Relaxed structures: In2Ga3AlN6

In In2Ga3AlN6, one N atom in 24 (site 6 of 6) was replaced by C, O or P. All runs used one cell of 48 atoms, in which the atoms and the lattice relaxed.

In2Ga3AlN6 (P3m1), relaxed in r2SCAN:
{"group": "P3m1", "cell": {"a": 3.281, "c": 16.166}, "sites": [["Al", "1b", "1/3", "2/3", 0.9869], ["Ga", "1b", "1/3", "2/3", 0.6739], ["Ga", "1c", "2/3", "1/3", 0.5156], ["Ga", "1c", "2/3", "1/3", 0.8324], ["In", "1b", "1/3", "2/3", 0.3431], ["In", "1c", "2/3", "1/3", 0.1562], ["N", "1b", "1/3", "2/3", 0.1022], ["N", "1b", "1/3", "2/3", 0.4778], ["N", "1b", "1/3", "2/3", 0.7943], ["N", "1c", "2/3", "1/3", 0.2887], ["N", "1c", "2/3", "1/3", 0.636], ["N", "1c", "2/3", "1/3", 0.9529]]}

C substituting for N (site 6 of 6) in In2Ga3AlN6 (P3m1), 1 in 24, spin-polarized, relaxed in r2SCAN:
{"group": "P3m1", "cell": {"a": 6.566, "c": 16.222}, "sites": [["Al", "1a", 0, 0, 0.9858], ["Al", "3d", 0.0002, 0.5001, 0.9874], ["C", "1a", 0, 0, 0.7941], ["Ga", "1a", 0, 0, 0.6737], ["Ga", "1c", "2/3", "1/3", 0.5157], ["Ga", "1c", "2/3", "1/3", 0.8323], ["Ga", "3d", 0.0013, 0.5006, 0.6737], ["Ga", "3d", 0.1667, 0.3335, 0.8337], ["Ga", "3d", 0.167, 0.3341, 0.515], ["In", "1a", 0, 0, 0.3433], ["In", "1c", "2/3", "1/3", 0.1571], ["In", "3d", 0.0001, 0.5, 0.3431], ["In", "3d", 0.1664, 0.3329, 0.1563], ["N", "1a", 0, 0, 0.1018], ["N", "1a", 0, 0, 0.4769], ["N", "1c", "2/3", "1/3", 0.2886], ["N", "1c", "2/3", "1/3", 0.6359], ["N", "1c", "2/3", "1/3", 0.9533], ["N", "3d", 0.0003, 0.5001, 0.7944], ["N", "3d", 0.1666, 0.3331, 0.2882], ["N", "3d", 0.1678, 0.3357, 0.6342], ["N", "3d", 0.1681, 0.3363, 0.9548], ["N", "3d", 0.5003, 0.0006, 0.4766], ["N", "3d", 0.5004, 0.0007, 0.1029]]}

C substituting for N (site 6 of 6) in In2Ga3AlN6 (P3m1), 1 in 24, spin-polarized, relaxed in PBEsol:
{"group": "P3m1", "cell": {"a": 6.56, "c": 16.207}, "sites": [["Al", "1a", 0, 0, 0.9853], ["Al", "3d", 0.0003, 0.5002, 0.9871], ["C", "1a", 0, 0, 0.7944], ["Ga", "1a", 0, 0, 0.6741], ["Ga", "1c", "2/3", "1/3", 0.5154], ["Ga", "1c", "2/3", "1/3", 0.8322], ["Ga", "3d", 0.0013, 0.5006, 0.6737], ["Ga", "3d", 0.1662, 0.3324, 0.8335], ["Ga", "3d", 0.167, 0.3341, 0.5149], ["In", "1a", 0, 0, 0.3435], ["In", "1c", "2/3", "1/3", 0.1575], ["In", "3d", 0.0001, 0.5001, 0.3432], ["In", "3d", 0.1664, 0.3328, 0.1566], ["N", "1a", 0, 0, 0.1021], ["N", "1a", 0, 0, 0.4767], ["N", "1c", "2/3", "1/3", 0.2887], ["N", "1c", "2/3", "1/3", 0.6358], ["N", "1c", "2/3", "1/3", 0.9534], ["N", "3d", 0.0005, 0.5002, 0.7945], ["N", "3d", 0.1666, 0.3331, 0.2882], ["N", "3d", 0.1678, 0.3355, 0.6341], ["N", "3d", 0.1682, 0.3364, 0.9548], ["N", "3d", 0.5003, 0.0006, 0.4764], ["N", "3d", 0.5004, 0.0008, 0.1033]]}

O substituting for N (site 6 of 6) in In2Ga3AlN6 (P3m1), 1 in 24, relaxed in r2SCAN:
{"group": "P3m1", "cell": {"a": 6.57, "c": 16.232}, "sites": [["Al", "1a", 0, 0, 0.9878], ["Al", "3d", 0.5008, 0.0017, 0.9881], ["Ga", "1a", 0, 0, 0.6679], ["Ga", "1c", "2/3", "1/3", 0.5149], ["Ga", "1c", "2/3", "1/3", 0.833], ["Ga", "3d", 0.167, 0.334, 0.5148], ["Ga", "3d", 0.1727, 0.3453, 0.8331], ["Ga", "3d", 0.5007, 0.0013, 0.6725], ["In", "1a", 0, 0, 0.3435], ["In", "1c", "2/3", "1/3", 0.1571], ["In", "3d", 0.1666, 0.3332, 0.1572], ["In", "3d", 0.5, 0.0001, 0.3433], ["N", "1a", 0, 0, 0.1013], ["N", "1a", 0, 0, 0.4798], ["N", "1c", "2/3", "1/3", 0.2887], ["N", "1c", "2/3", "1/3", 0.6366], ["N", "1c", "2/3", "1/3", 0.9523], ["N", "3d", 0.0002, 0.5001, 0.4794], ["N", "3d", 0.0003, 0.5002, 0.1016], ["N", "3d", 0.1661, 0.3322, 0.9514], ["N", "3d", 0.1665, 0.3329, 0.6375], ["N", "3d", 0.1666, 0.3332, 0.2888], ["N", "3d", 0.5005, 0.001, 0.7936], ["O", "1a", 0, 0, 0.793]]}

O substituting for N (site 6 of 6) in In2Ga3AlN6 (P3m1), 1 in 24, relaxed in PBEsol:
{"group": "P3m1", "cell": {"a": 6.567, "c": 16.215}, "sites": [["Al", "1a", 0, 0, 0.9879], ["Al", "3d", 0.5008, 0.0016, 0.9882], ["Ga", "1a", 0, 0, 0.6677], ["Ga", "1c", "2/3", "1/3", 0.5145], ["Ga", "1c", "2/3", "1/3", 0.833], ["Ga", "3d", 0.167, 0.3341, 0.5143], ["Ga", "3d", 0.1726, 0.3453, 0.8331], ["Ga", "3d", 0.5007, 0.0013, 0.6723], ["In", "1a", 0, 0, 0.3435], ["In", "1c", "2/3", "1/3", 0.1575], ["In", "3d", 0.1666, 0.3332, 0.1576], ["In", "3d", 0.5001, 0.0001, 0.3433], ["N", "1a", 0, 0, 0.102], ["N", "1a", 0, 0, 0.4793], ["N", "1c", "2/3", "1/3", 0.2888], ["N", "1c", "2/3", "1/3", 0.6363], ["N", "1c", "2/3", "1/3", 0.9526], ["N", "3d", 0.0001, 0.5001, 0.4789], ["N", "3d", 0.0004, 0.5002, 0.1022], ["N", "3d", 0.1662, 0.3324, 0.9517], ["N", "3d", 0.1666, 0.3331, 0.6371], ["N", "3d", 0.1666, 0.3332, 0.289], ["N", "3d", 0.5006, 0.0012, 0.7935], ["O", "1a", 0, 0, 0.793]]}

P substituting for N (site 6 of 6) in In2Ga3AlN6 (P3m1), 1 in 24, relaxed in r2SCAN:
{"group": "P3m1", "cell": {"a": 6.625, "c": 16.295}, "sites": [["Al", "1a", 0, 0, 0.9878], ["Al", "3d", 0.5002, 0.0003, 0.9916], ["Ga", "1a", 0, 0, 0.6555], ["Ga", "1c", "2/3", "1/3", 0.5145], ["Ga", "1c", "2/3", "1/3", 0.834], ["Ga", "3d", 0.0018, 0.5009, 0.6731], ["Ga", "3d", 0.1693, 0.3386, 0.5114], ["Ga", "3d", 0.1809, 0.3618, 0.8384], ["In", "1a", 0, 0, 0.3428], ["In", "1c", "2/3", "1/3", 0.1584], ["In", "3d", 0.166, 0.3319, 0.1569], ["In", "3d", 0.5001, 0.0002, 0.3412], ["N", "1a", 0, 0, 0.1028], ["N", "1a", 0, 0, 0.4772], ["N", "1c", "2/3", "1/3", 0.2892], ["N", "1c", "2/3", "1/3", 0.6358], ["N", "1c", "2/3", "1/3", 0.9551], ["N", "3d", 0.0014, 0.5007, 0.7946], ["N", "3d", 0.1661, 0.3322, 0.2888], ["N", "3d", 0.1702, 0.3403, 0.6303], ["N", "3d", 0.1702, 0.3403, 0.9582], ["N", "3d", 0.5006, 0.0013, 0.1058], ["N", "3d", 0.501, 0.0019, 0.4748], ["P", "1a", 0, 0, 0.792]]}

P substituting for N (site 6 of 6) in In2Ga3AlN6 (P3m1), 1 in 24, relaxed in PBEsol:
{"group": "P3m1", "cell": {"a": 6.62, "c": 16.28}, "sites": [["Al", "1a", 0, 0, 0.9874], ["Al", "3d", 0.5002, 0.0005, 0.9917], ["Ga", "1a", 0, 0, 0.6551], ["Ga", "1c", "2/3", "1/3", 0.5142], ["Ga", "1c", "2/3", "1/3", 0.8339], ["Ga", "3d", 0.0017, 0.5009, 0.6729], ["Ga", "3d", 0.1694, 0.3387, 0.5111], ["Ga", "3d", 0.1811, 0.3622, 0.8384], ["In", "1a", 0, 0, 0.3429], ["In", "1c", "2/3", "1/3", 0.1588], ["In", "3d", 0.1658, 0.3317, 0.1572], ["In", "3d", 0.5001, 0.0002, 0.3412], ["N", "1a", 0, 0, 0.103], ["N", "1a", 0, 0, 0.477], ["N", "1c", "2/3", "1/3", 0.2894], ["N", "1c", "2/3", "1/3", 0.6356], ["N", "1c", "2/3", "1/3", 0.9552], ["N", "3d", 0.001, 0.5005, 0.7945], ["N", "3d", 0.1661, 0.3321, 0.2889], ["N", "3d", 0.1702, 0.3403, 0.9582], ["N", "3d", 0.1702, 0.3405, 0.6302], ["N", "3d", 0.5006, 0.0013, 0.1063], ["N", "3d", 0.501, 0.002, 0.4745], ["P", "1a", 0, 0, 0.7919]]}
